Relaxed structures: Sn3GeO8

Biaxial strain was applied to Sn3GeO8 in the (001) plane. Positive strain is tensile. Indices refer to the conventional cell of the ordered crystal (C2/m). On the tetragonal axes of the simpler crystal in which Ge and Sn aren't told apart, (001) is of the type {100}. The atoms and the rest of the lattice relaxed, so that the only stress is the imposed one.

Sn3GeO8 (C2/m), -3% biaxial strain in the (001) plane, relaxed in PBEsol (VASP):
{"group": "C2/m", "cell": {"a": 9.032, "b": 6.089, "c": 4.885, "beta": 90.08}, "sites": [["Ge", "2a", 0, 0, 0], ["O", "4i", 0.1353, 0.5, 0.3341], ["O", "4i", 0.1443, 0, 0.2972], ["O", "8j", 0.1031, 0.2319, 0.8277], ["Sn", "2b", 0, 0.5, 0], ["Sn", "4f", 0.25, 0.25, 0.5]]}

Sn3GeO8 (C2/m), -1.5% biaxial strain in the (001) plane, relaxed in PBEsol (VASP):
{"group": "C2/m", "cell": {"a": 9.172, "b": 6.183, "c": 4.799, "beta": 90.15}, "sites": [["Ge", "2a", 0, 0, 0], ["O", "4i", 0.1399, 0.5, 0.3289], ["O", "4i", 0.1481, 0, 0.291], ["O", "8j", 0.0988, 0.2322, 0.8213], ["Sn", "2b", 0, 0.5, 0], ["Sn", "4f", 0.25, 0.25, 0.5]]}

Sn3GeO8 (C2/m), +1.5% biaxial strain in the (001) plane, relaxed in PBEsol (VASP):
{"group": "C2/m", "cell": {"a": 9.451, "b": 6.372, "c": 4.623, "beta": 90.3}, "sites": [["Ge", "2a", 0, 0, 0], ["O", "4i", 0.1478, 0.5, 0.3191], ["O", "4i", 0.1529, 0, 0.2812], ["O", "8j", 0.0923, 0.2334, 0.8101], ["Sn", "2b", 0, 0.5, 0], ["Sn", "4f", 0.25, 0.25, 0.5]]}

Sn3GeO8 (C2/m), +3% biaxial strain in the (001) plane, relaxed in PBEsol (VASP):
{"group": "C2/m", "cell": {"a": 9.591, "b": 6.466, "c": 4.538, "beta": 90.38}, "sites": [["Ge", "2a", 0, 0, 0], ["O", "4i", 0.1502, 0.5, 0.3164], ["O", "4i", 0.1533, 0, 0.2794], ["O", "8j", 0.0908, 0.2343, 0.8072], ["Sn", "2b", 0, 0.5, 0], ["Sn", "4f", 0.25, 0.25, 0.5]]}

Sn3GeO8 (C2/m), +3% biaxial strain in the (001) plane, other dimensions held, relaxed in PBEsol (VASP):
{"group": "C2/m", "cell": {"a": 9.591, "b": 6.466, "c": 4.711, "beta": 90.23}, "sites": [["Ge", "2a", 0, 0, 0], ["O", "4i", 0.1486, 0.5, 0.319], ["O", "4i", 0.153, 0, 0.2843], ["O", "8j", 0.0922, 0.2338, 0.812], ["Sn", "2b", 0, 0.5, 0], ["Sn", "4f", 0.25, 0.25, 0.5]]}
